Relaxed structures: MoVSeTe3

In MoVSeTe3, every V atom was replaced by Zr, Nb or Ta. Each began in the structure of MoVSeTe3, and the atoms and the lattice relaxed within its symmetry.

MoVSeTe3 (P3m1), spin-polarized, relaxed in rVV10:
{"group": "P3m1", "cell": {"a": 3.56, "c": 27.5}, "sites": [["Mo", "1b", "1/3", "2/3", 0.6265], ["Mo", "1c", "2/3", "1/3", 0.3666], ["Se", "1b", "1/3", "2/3", 0.9416], ["Se", "1c", "2/3", "1/3", 0.1817], ["Te", "1b", "1/3", "2/3", 0.2998], ["Te", "1b", "1/3", "2/3", 0.4335], ["Te", "1b", "1/3", "2/3", 0.8208], ["Te", "1c", "2/3", "1/3", 0.0609], ["Te", "1c", "2/3", "1/3", 0.5597], ["Te", "1c", "2/3", "1/3", 0.6934], ["V", "1b", "1/3", "2/3", 0.1277], ["V", "1c", "2/3", "1/3", 0.8877]]}

MoZrSeTe3 (P3m1), relaxed in rVV10:
{"group": "P3m1", "cell": {"a": 3.725, "c": 27.63}, "sites": [["Mo", "1b", "1/3", "2/3", 0.6221], ["Mo", "1c", "2/3", "1/3", 0.3728], ["Se", "1b", "1/3", "2/3", 0.9409], ["Se", "1c", "2/3", "1/3", 0.1912], ["Te", "1b", "1/3", "2/3", 0.3082], ["Te", "1b", "1/3", "2/3", 0.4369], ["Te", "1b", "1/3", "2/3", 0.8094], ["Te", "1c", "2/3", "1/3", 0.0594], ["Te", "1c", "2/3", "1/3", 0.558], ["Te", "1c", "2/3", "1/3", 0.6868], ["Zr", "1b", "1/3", "2/3", 0.132], ["Zr", "1c", "2/3", "1/3", 0.8822]]}

MoNbSeTe3 (P3m1), spin-polarized, relaxed in rVV10:
{"group": "P3m1", "cell": {"a": 3.612, "c": 27.749}, "sites": [["Mo", "1b", "1/3", "2/3", 0.624], ["Mo", "1c", "2/3", "1/3", 0.3698], ["Nb", "1b", "1/3", "2/3", 0.1298], ["Nb", "1c", "2/3", "1/3", 0.8844], ["Se", "1b", "1/3", "2/3", 0.9423], ["Se", "1c", "2/3", "1/3", 0.1878], ["Te", "1b", "1/3", "2/3", 0.3042], ["Te", "1b", "1/3", "2/3", 0.4353], ["Te", "1b", "1/3", "2/3", 0.8144], ["Te", "1c", "2/3", "1/3", 0.0598], ["Te", "1c", "2/3", "1/3", 0.5586], ["Te", "1c", "2/3", "1/3", 0.6897]]}

MoNbSeTe3 (P3m1), held on the lattice of MoVSeTe3, spin-polarized, relaxed in rVV10:
{"group": "P3m1", "cell": {"a": 3.56, "c": 27.5}, "sites": [["Mo", "1b", "1/3", "2/3", 0.6242], ["Mo", "1c", "2/3", "1/3", 0.3697], ["Nb", "1b", "1/3", "2/3", 0.1296], ["Nb", "1c", "2/3", "1/3", 0.8843], ["Se", "1b", "1/3", "2/3", 0.9434], ["Se", "1c", "2/3", "1/3", 0.1888], ["Te", "1b", "1/3", "2/3", 0.303], ["Te", "1b", "1/3", "2/3", 0.4363], ["Te", "1b", "1/3", "2/3", 0.8133], ["Te", "1c", "2/3", "1/3", 0.0586], ["Te", "1c", "2/3", "1/3", 0.5576], ["Te", "1c", "2/3", "1/3", 0.691]]}
